Relaxed structures: TiO2

In TiO2, every Ti atom was replaced by Zr, Sn or Hf. Each began in the structure of TiO2, and the atoms and the lattice relaxed within its symmetry.

TiO2 (Pbcn), relaxed in SCAN (VASP):
{"group": "Pbcn", "cell": {"a": 4.554, "b": 5.504, "c": 4.89}, "sites": [["O", "8d", 0.2284, 0.1175, 0.419], ["Ti", "4c", 0, 0.1747, 0.75]]}

ZrO2 (Pbcn), relaxed in SCAN (VASP):
{"group": "Pbcn", "cell": {"a": 5.0, "b": 5.688, "c": 5.216}, "sites": [["O", "8d", 0.2266, 0.0994, 0.4297], ["Zr", "4c", 0, 0.1907, 0.75]]}

ZrO2 (Pbcn), relaxed in optB88-vdW (CP2K):
{"group": "Pbcn", "cell": {"a": 5.015, "b": 5.718, "c": 5.231}, "sites": [["O", "8d", 0.2276, 0.0984, 0.4302], ["Zr", "4c", 0, 0.1916, 0.75]]}

HfO2 (Pbcn), relaxed in SCAN (VASP):
{"group": "Pbcn", "cell": {"a": 4.868, "b": 5.696, "c": 5.17}, "sites": [["Hf", "4c", 0, 0.18, 0.75], ["O", "8d", 0.2258, 0.1066, 0.4229]]}

HfO2 (Pbcn), relaxed in optB88-vdW (CP2K):
{"group": "Pbcn", "cell": {"a": 4.877, "b": 5.708, "c": 5.203}, "sites": [["Hf", "4c", 0, 0.1793, 0.75], ["O", "8d", 0.2264, 0.106, 0.4238]]}

ZrO2 (Ccce), held on the lattice of TiO2, relaxed in r2SCAN (our DFT code):
{"group": "Ccce", "origin": 2, "cell": {"a": 4.546, "b": 4.894, "c": 5.514}, "sites": [["O", "8h", 0.25, 0, 0.0542], ["Zr", "4a", 0, 0.25, 0.25]]}

ZrO2 (Ccce), held on the lattice of TiO2, relaxed in SCAN (VASP):
{"group": "Ccce", "origin": 2, "cell": {"a": 4.553, "b": 4.89, "c": 5.504}, "sites": [["O", "8h", 0.25, 0, 0.0534], ["Zr", "4a", 0, 0.25, 0.25]]}

ZrO2 (Ccce), held on the lattice of TiO2, relaxed in optB88-vdW (CP2K):
{"group": "Ccce", "origin": 2, "cell": {"a": 4.562, "b": 4.918, "c": 5.553}, "sites": [["O", "8h", 0.25, 0, 0.0549], ["Zr", "4a", 0, 0.25, 0.25]]}
